Crystal record: La2SnSe5 (Pbam)

The starting structure is a calculated one, made by putting other elements into a structure from the Materials Project or the Crystallography Open Database and relaxing it with the learned potential PET-OMat.

Our DFT code relaxed the cell in r2SCAN, with our DFT code's soft PAW datasets, plane waves to 500 eV, Gaussian smearing of 0.1 eV. That geometry also served for the hybrid HSE06 (our DFT code). A copy was also relaxed with PBEsol (our DFT code) and the machine-learned potential MACE-MPA-0.

Computing times, on virtual CPUs of a shared AMD EPYC server
Method | k-points | One run
r2SCAN (our DFT code) | 4×3×7 | 64 s on 2 CPUs
r2SCAN (VASP) | 4×3×7 | not given
PBEsol (our DFT code) | 4×3×7 | 95 s on 1 CPU
r2SCAN-L (VASP) | 4×3×7 | not given
r2SCAN+SOC (our DFT code) | 4×3×7 | 1.8 min on 6 CPUs
HSE06 (our DFT code) | 4×3×7 | 1.7 min on 12 CPUs
MACE-MPA-0 | n/a | under 1 s on 1 CPU
One run is the wall time to compute the 16-atom cell from scratch, at fixed geometry with those k-points, plus any analysis of its bands, orbitals and charges, which differs between methods.

HSE06 tends to make a metal's bands too wide and its moments too large, so a GGA is often nearer to measurement. The density of states is a broadened average over interpolated bands, and can be 20% or more from the value at the Fermi level itself.

The crystal is orthorhombic (Pbam). Its primitive cell in POSCAR format:
La2SnSe5
1.0
8.3075 0 0
0 11.8568 0
0 0 4.21
Se Sn La
10 2 4
Direct
0 0.5 0.5
0.5 0 0.5
0.1914 0.0691 0
0.8086 0.9309 0
0.6914 0.4309 0
0.3086 0.5691 0
0.1443 0.7954 0.5
0.8557 0.2046 0.5
0.6443 0.7046 0.5
0.3557 0.2954 0.5
0 0 0.5
0.5 0.5 0.5
0.0759 0.3304 0
0.9241 0.6696 0
0.5759 0.1696 0
0.4241 0.8304 0

Formation energy (eV/atom): r2SCAN gives −1.641, PBEsol gives −1.449, MACE-MPA-0 gives −1.437
Volume per atom (Å³): r2SCAN gives 25.92, PBEsol gives 24.78, MACE-MPA-0 gives 25.93
Bulk modulus (GPa): MACE-MPA-0 gives 59
Density of states within 0.4 eV of E_F (states/eV per atom): r2SCAN gives 0.13, HSE06 gives 0.09, PBEsol gives 0.19
Highest phonon at Γ (cm⁻¹): PBEsol gives 203, MACE-MPA-0 gives 179

It has no band gap in r2SCAN, and the states at the Fermi level are mainly Se p. It has none in HSE06 either.

At 0 K, PBEsol finds no imaginary vibration at the zone centre.